Relaxed structures: RbLi2CaSe4

One point defect at a time was put into RbLi2CaSe4: Rb vacancy; Rb interstitial. The perfect cell has 32 atoms. Its lattice was held, and the atoms relaxed.

RbLi2CaSe4 (Cm), relaxed in LDA (VASP):
{"group": "Cm", "cell": {"a": 5.569, "b": 5.569, "c": 11.612, "beta": 103.87}, "sites": [["Ca", "2a", 0.1193, 0, 0.2387], ["Li", "4b", 0.4941, 0.25, 0.488], ["Rb", "2a", 0.386, 0.5, 0.7721], ["Se", "2a", 0.1687, 0.5, 0.3374], ["Se", "2a", 0.3055, 0, 0.6108], ["Se", "4b", 0.2661, 0.25, 0.0325]]}

A neutral Rb vacancy in RbLi2CaSe4 (Cm), 32-atom cell, relaxed in LDA (VASP):
31
Lattice="-7.8758 0 0 0 7.8758 0 1.969 1.969 -11.2732" pbc="T T T"
Se -3.941 1.97 -10.891
Se 0.003 1.968 -10.891
Se -1.97 3.941 -10.891
Se -5.906 3.959 -10.911
Se -3.958 5.907 -10.911
Se 0.021 5.908 -10.911
Se -5.907 7.856 -10.911
Se -1.967 7.873 -10.891
Ca -5.909 1.972 -8.588
Ca -1.966 1.972 -8.575
Ca -5.909 5.904 -8.585
Ca -1.966 5.904 -8.588
Se -3.938 3.937 -7.47
Se 0 3.937 -7.457
Se -3.937 7.876 -7.489
Se 0 7.876 -7.47
Li -3.94 1.97 -5.814
Li 0 1.976 -5.762
Li -5.916 3.937 -5.762
Li -1.962 3.938 -5.762
Li -3.938 5.905 -5.814
Li -0.001 5.898 -5.762
Li -5.909 7.876 -5.814
Li -1.968 7.874 -5.814
Se -5.893 1.955 -4.384
Se -1.984 1.954 -4.386
Se -5.893 5.921 -4.386
Se -1.983 5.92 -4.384
Rb -3.938 3.938 -2.544
Rb -3.938 7.876 -2.534
Rb 0 7.876 -2.544

A neutral Rb interstitial in RbLi2CaSe4 (Cm), 32-atom cell, relaxed in LDA (VASP):
33
Lattice="-7.8758 0 0 0 7.8758 0 1.969 1.969 -11.2732" pbc="T T T"
Se -3.93 1.981 -10.877
Se -5.895 3.946 -10.877
Se -1.988 3.938 -10.855
Se -3.937 5.888 -10.855
Se 0.006 2.062 -10.784
Se -0.017 5.822 -10.756
Se -5.814 7.882 -10.784
Se -2.054 7.859 -10.756
Ca -5.896 1.98 -8.563
Ca -1.976 1.979 -8.577
Ca -5.897 5.899 -8.577
Ca -1.977 5.899 -8.484
Se -3.952 3.924 -7.457
Se 0.017 3.924 -7.452
Se -3.952 7.893 -7.452
Se 0.017 7.893 -7.46
Li -3.915 1.967 -5.793
Li -0.023 1.967 -5.8
Li -1.965 3.879 -5.82
Li -5.908 3.961 -5.793
Li -3.997 5.911 -5.82
Li 0.064 5.911 -5.83
Li -5.909 7.853 -5.8
Li -1.965 7.94 -5.83
Se -1.964 5.912 -4.674
Se -5.909 1.967 -4.489
Se -1.969 1.972 -4.338
Se -5.904 5.907 -4.338
Rb -4.116 3.76 -2.601
Rb 0.17 3.77 -2.609
Rb -4.106 8.046 -2.609
Rb 0.163 8.039 -2.611
Rb -1.981 5.895 -1.748
